Relaxed structures: Ag2CdGeSeTe3

A uniaxial stress strained Ag2CdGeSeTe3 along [100]. Positive strain is tensile. Indices refer to the conventional cell of the ordered crystal (Cm). On the tetragonal axes of the simpler crystal in which Se and Te aren't told apart, [100] is of the type <110>. The atoms and the rest of the lattice relaxed, so that the only stress is the imposed one.

Ag2CdGeSeTe3 (Cm), relaxed in optB88-vdW (VASP):
{"group": "Cm", "cell": {"a": 8.867, "b": 8.988, "c": 7.656, "beta": 124.65}, "sites": [["Ag", "4b", 0.0089, 0.2349, 0.9974], ["Cd", "2a", 0.0029, 0.5, 0.5189], ["Ge", "2a", 0.4915, 0.5, 0.5163], ["Se", "2a", 0.3806, 0.5, 0.7472], ["Te", "2a", 0.3588, 0, 0.7759], ["Te", "4b", 0.385, 0.2643, 0.2613]]}

Ag2CdGeSeTe3 (Cm), relaxed in SG4 (VASP):
{"group": "Cm", "cell": {"a": 8.719, "b": 8.838, "c": 7.497, "beta": 124.82}, "sites": [["Ag", "4b", 0.0087, 0.2349, 0.997], ["Cd", "2a", 0.0031, 0.5, 0.5193], ["Ge", "2a", 0.4914, 0.5, 0.5163], ["Se", "2a", 0.3819, 0.5, 0.7481], ["Te", "2a", 0.3582, 0, 0.7771], ["Te", "4b", 0.3848, 0.265, 0.2604]]}

Ag2CdGeSeTe3 (Cm), relaxed in vdW-DF-C09 (SIESTA):
{"group": "Cm", "cell": {"a": 8.782, "b": 8.926, "c": 7.575, "beta": 124.51}, "sites": [["Ag", "4b", 0.0204, 0.2302, 0.9933], ["Cd", "2a", 0.4861, 0, 0.5201], ["Ge", "2a", 0.4848, 0.5, 0.5151], ["Se", "2a", 0.3662, 0.5, 0.7407], ["Te", "2a", 0.3533, 0, 0.7874], ["Te", "4b", 0.3953, 0.263, 0.2629]]}

Ag2CdGeSeTe3 (Cm), -1% uniaxial strain along [100], relaxed in r2SCAN (our DFT code):
{"group": "Cm", "cell": {"a": 8.69, "b": 8.895, "c": 7.642, "beta": 124.03}, "sites": [["Ag", "4b", 0.005, 0.2352, 0.9963], ["Cd", "2a", 0.0064, 0.5, 0.5177], ["Ge", "2a", 0.4935, 0.5, 0.5165], ["Se", "2a", 0.384, 0.5, 0.7445], ["Te", "2a", 0.3573, 0, 0.7708], ["Te", "4b", 0.3852, 0.2666, 0.2667]]}

Ag2CdGeSeTe3 (Cm), -1% uniaxial strain along [100], relaxed in PBEsol (our DFT code):
{"group": "Cm", "cell": {"a": 8.64, "b": 8.836, "c": 7.529, "beta": 124.41}, "sites": [["Ag", "4b", 0.0048, 0.2358, 0.9961], ["Cd", "2a", 0.0069, 0.5, 0.5183], ["Ge", "2a", 0.4929, 0.5, 0.5161], ["Se", "2a", 0.3846, 0.5, 0.7506], ["Te", "2a", 0.3612, 0, 0.7748], ["Te", "4b", 0.3833, 0.2644, 0.2618]]}

Ag2CdGeSeTe3 (Cm), -1% uniaxial strain along [100], relaxed in SG4 (VASP):
{"group": "Cm", "cell": {"a": 8.632, "b": 8.839, "c": 7.511, "beta": 124.38}, "sites": [["Ag", "4b", 0.0081, 0.2348, 0.9953], ["Cd", "2a", 0.0022, 0.5, 0.5183], ["Ge", "2a", 0.4911, 0.5, 0.516], ["Se", "2a", 0.3816, 0.5, 0.7488], ["Te", "2a", 0.3588, 0, 0.7779], ["Te", "4b", 0.3858, 0.2651, 0.262]]}

Ag2CdGeSeTe3 (Cm), -1% uniaxial strain along [100], relaxed in HSE06 (VASP):
{"group": "Cm", "cell": {"a": 8.685, "b": 8.898, "c": 7.665, "beta": 123.78}, "sites": [["Ag", "4b", 0.4997, 0.2638, 0.9969], ["Cd", "2a", 0.0118, 0.5, 0.5163], ["Ge", "2a", 0.4976, 0.5, 0.5169], ["Se", "2a", 0.3887, 0.5, 0.7439], ["Te", "2a", 0.3587, 0, 0.7664], ["Te", "4b", 0.3827, 0.2678, 0.2692]]}

Ag2CdGeSeTe3 (Cm), -1% uniaxial strain along [100], relaxed in vdW-DF-C09 (SIESTA):
{"group": "Cm", "cell": {"a": 8.694, "b": 8.928, "c": 7.584, "beta": 124.08}, "sites": [["Ag", "4b", 0.0209, 0.2305, 0.9915], ["Cd", "2a", 0.4838, 0, 0.5185], ["Ge", "2a", 0.4836, 0.5, 0.515], ["Se", "2a", 0.3651, 0.5, 0.742], ["Te", "2a", 0.3531, 0, 0.7881], ["Te", "4b", 0.3972, 0.2632, 0.2645]]}

Ag2CdGeSeTe3 (Cm), +1% uniaxial strain along [100], relaxed in r2SCAN (our DFT code):
{"group": "Cm", "cell": {"a": 8.865, "b": 8.892, "c": 7.617, "beta": 124.89}, "sites": [["Ag", "4b", 0.0063, 0.2355, 0.9996], ["Cd", "2a", 0.008, 0.5, 0.5194], ["Ge", "2a", 0.4939, 0.5, 0.5171], ["Se", "2a", 0.3846, 0.5, 0.7433], ["Te", "2a", 0.3559, 0, 0.7692], ["Te", "4b", 0.3834, 0.2664, 0.2638]]}

Ag2CdGeSeTe3 (Cm), +1% uniaxial strain along [100], relaxed in PBEsol (our DFT code):
{"group": "Cm", "cell": {"a": 8.814, "b": 8.837, "c": 7.502, "beta": 125.3}, "sites": [["Ag", "4b", 0.0061, 0.236, 0.9994], ["Cd", "2a", 0.0085, 0.5, 0.5199], ["Ge", "2a", 0.4934, 0.5, 0.5169], ["Se", "2a", 0.385, 0.5, 0.7495], ["Te", "2a", 0.36, 0, 0.7732], ["Te", "4b", 0.3813, 0.2643, 0.2587]]}

Ag2CdGeSeTe3 (Cm), +1% uniaxial strain along [100], relaxed in SG4 (VASP):
{"group": "Cm", "cell": {"a": 8.807, "b": 8.839, "c": 7.481, "beta": 125.27}, "sites": [["Ag", "4b", 0.0093, 0.235, 0.9987], ["Cd", "2a", 0.0039, 0.5, 0.52], ["Ge", "2a", 0.4916, 0.5, 0.5168], ["Se", "2a", 0.3821, 0.5, 0.7475], ["Te", "2a", 0.3577, 0, 0.7764], ["Te", "4b", 0.3838, 0.265, 0.2588]]}

Ag2CdGeSeTe3 (Cm), +1% uniaxial strain along [100], relaxed in HSE06 (VASP):
{"group": "Cm", "cell": {"a": 8.86, "b": 8.897, "c": 7.648, "beta": 124.7}, "sites": [["Ag", "4b", 0.0017, 0.2364, 0.0001], ["Cd", "2a", 0.0121, 0.5, 0.5176], ["Ge", "2a", 0.4972, 0.5, 0.5175], ["Se", "2a", 0.3888, 0.5, 0.7427], ["Te", "2a", 0.3566, 0, 0.765], ["Te", "4b", 0.3817, 0.2676, 0.2664]]}

Ag2CdGeSeTe3 (Cm), +1% uniaxial strain along [100], relaxed in vdW-DF-C09 (SIESTA):
{"group": "Cm", "cell": {"a": 8.869, "b": 8.928, "c": 7.556, "beta": 124.92}, "sites": [["Ag", "4b", 0.0208, 0.2302, 0.9948], ["Cd", "2a", 0.4871, 0, 0.521], ["Ge", "2a", 0.4853, 0.5, 0.5156], ["Se", "2a", 0.3664, 0.5, 0.7399], ["Te", "2a", 0.353, 0, 0.7869], ["Te", "4b", 0.3941, 0.2629, 0.2614]]}

Ag2CdGeSeTe3 (Cm), +2% uniaxial strain along [100], relaxed in r2SCAN (our DFT code):
{"group": "Cm", "cell": {"a": 8.953, "b": 8.891, "c": 7.605, "beta": 125.33}, "sites": [["Ag", "4b", 0.0069, 0.2356, 0.0013], ["Cd", "2a", 0.0086, 0.5, 0.5198], ["Ge", "2a", 0.4941, 0.5, 0.5176], ["Se", "2a", 0.3849, 0.5, 0.7427], ["Te", "2a", 0.3552, 0, 0.7684], ["Te", "4b", 0.3824, 0.2664, 0.2622]]}

Ag2CdGeSeTe3 (Cm), +2% uniaxial strain along [100], relaxed in PBEsol (our DFT code):
{"group": "Cm", "cell": {"a": 8.901, "b": 8.839, "c": 7.488, "beta": 125.76}, "sites": [["Ag", "4b", 0.0068, 0.2362, 0.001], ["Cd", "2a", 0.009, 0.5, 0.5204], ["Ge", "2a", 0.4937, 0.5, 0.5175], ["Se", "2a", 0.3851, 0.5, 0.7489], ["Te", "2a", 0.3595, 0, 0.7724], ["Te", "4b", 0.3804, 0.2643, 0.2572]]}

Ag2CdGeSeTe3 (Cm), +2% uniaxial strain along [100], relaxed in optB88-vdW (VASP):
{"group": "Cm", "cell": {"a": 9.044, "b": 8.991, "c": 7.623, "beta": 125.56}, "sites": [["Ag", "4b", 0.0105, 0.235, 0.0006], ["Cd", "2a", 0.0037, 0.5, 0.5203], ["Ge", "2a", 0.4919, 0.5, 0.5172], ["Se", "2a", 0.3807, 0.5, 0.7457], ["Te", "2a", 0.3577, 0, 0.7749], ["Te", "4b", 0.3833, 0.2642, 0.2582]]}

Ag2CdGeSeTe3 (Cm), +2% uniaxial strain along [100], relaxed in SG4 (VASP):
{"group": "Cm", "cell": {"a": 8.894, "b": 8.841, "c": 7.466, "beta": 125.73}, "sites": [["Ag", "4b", 0.0101, 0.2352, 0.0003], ["Cd", "2a", 0.0044, 0.5, 0.5206], ["Ge", "2a", 0.4919, 0.5, 0.5174], ["Se", "2a", 0.3822, 0.5, 0.7468], ["Te", "2a", 0.3572, 0, 0.7757], ["Te", "4b", 0.3829, 0.265, 0.2572]]}

Ag2CdGeSeTe3 (Cm), +2% uniaxial strain along [100], relaxed in HSE06 (VASP):
{"group": "Cm", "cell": {"a": 8.948, "b": 8.897, "c": 7.639, "beta": 125.16}, "sites": [["Ag", "4b", 0.0028, 0.2365, 0.0017], ["Cd", "2a", 0.012, 0.5, 0.5179], ["Ge", "2a", 0.4971, 0.5, 0.518], ["Se", "2a", 0.3889, 0.5, 0.7422], ["Te", "2a", 0.3556, 0, 0.7644], ["Te", "4b", 0.3812, 0.2676, 0.265]]}

Ag2CdGeSeTe3 (Cm), +2% uniaxial strain along [100], relaxed in vdW-DF-C09 (SIESTA):
{"group": "Cm", "cell": {"a": 8.957, "b": 8.935, "c": 7.538, "beta": 125.39}, "sites": [["Ag", "4b", 0.0208, 0.2305, 0.9964], ["Cd", "2a", 0.4883, 0, 0.5215], ["Ge", "2a", 0.4859, 0.5, 0.5163], ["Se", "2a", 0.3671, 0.5, 0.7393], ["Te", "2a", 0.353, 0, 0.7861], ["Te", "4b", 0.3928, 0.263, 0.2598]]}

Ag2CdGeSeTe3 (Cm), +2% uniaxial strain along [100], other dimensions held, relaxed in r2SCAN (our DFT code):
{"group": "Cm", "cell": {"a": 8.953, "b": 8.893, "c": 7.679, "beta": 124.98}, "sites": [["Ag", "4b", 0.0056, 0.2361, 0.0016], ["Cd", "2a", 0.0101, 0.5, 0.5191], ["Ge", "2a", 0.4949, 0.5, 0.5177], ["Se", "2a", 0.3862, 0.5, 0.7428], ["Te", "2a", 0.3554, 0, 0.7663], ["Te", "4b", 0.382, 0.2666, 0.2632]]}

Ag2CdGeSeTe3 (Cm), +2% uniaxial strain along [100], other dimensions held, relaxed in PBEsol (our DFT code):
{"group": "Cm", "cell": {"a": 8.901, "b": 8.836, "c": 7.565, "beta": 125.38}, "sites": [["Ag", "4b", 0.0052, 0.2366, 0.0015], ["Cd", "2a", 0.011, 0.5, 0.5199], ["Ge", "2a", 0.4945, 0.5, 0.5175], ["Se", "2a", 0.3868, 0.5, 0.7492], ["Te", "2a", 0.3598, 0, 0.7702], ["Te", "4b", 0.3796, 0.2644, 0.2579]]}

Ag2CdGeSeTe3 (Cm), +2% uniaxial strain along [100], other dimensions held, relaxed in SG4 (VASP):
{"group": "Cm", "cell": {"a": 8.894, "b": 8.839, "c": 7.544, "beta": 125.36}, "sites": [["Ag", "4b", 0.0071, 0.236, 0.001], ["Cd", "2a", 0.0083, 0.5, 0.5201], ["Ge", "2a", 0.4936, 0.5, 0.5174], ["Se", "2a", 0.3853, 0.5, 0.7479], ["Te", "2a", 0.3583, 0, 0.7724], ["Te", "4b", 0.3809, 0.2651, 0.2579]]}

Ag2CdGeSeTe3 (Cm), +2% uniaxial strain along [100], other dimensions held, relaxed in HSE06 (VASP):
{"group": "Cm", "cell": {"a": 8.948, "b": 8.898, "c": 7.706, "beta": 124.77}, "sites": [["Ag", "4b", 0.0023, 0.2369, 0.0019], ["Cd", "2a", 0.0127, 0.5, 0.5174], ["Ge", "2a", 0.4974, 0.5, 0.5181], ["Se", "2a", 0.3891, 0.5, 0.7416], ["Te", "2a", 0.3552, 0, 0.7628], ["Te", "4b", 0.3813, 0.2677, 0.2661]]}

Ag2CdGeSeTe3 (Cm), +2% uniaxial strain along [100], other dimensions held, relaxed in vdW-DF-C09 (SIESTA):
{"group": "Cm", "cell": {"a": 8.957, "b": 8.927, "c": 7.623, "beta": 125.03}, "sites": [["Ag", "4b", 0.0156, 0.2317, 0.9986], ["Cd", "2a", 0.4968, 0, 0.5225], ["Ge", "2a", 0.4891, 0.5, 0.5156], ["Se", "2a", 0.3732, 0.5, 0.7415], ["Te", "2a", 0.3552, 0, 0.7799], ["Te", "4b", 0.388, 0.2627, 0.2595]]}
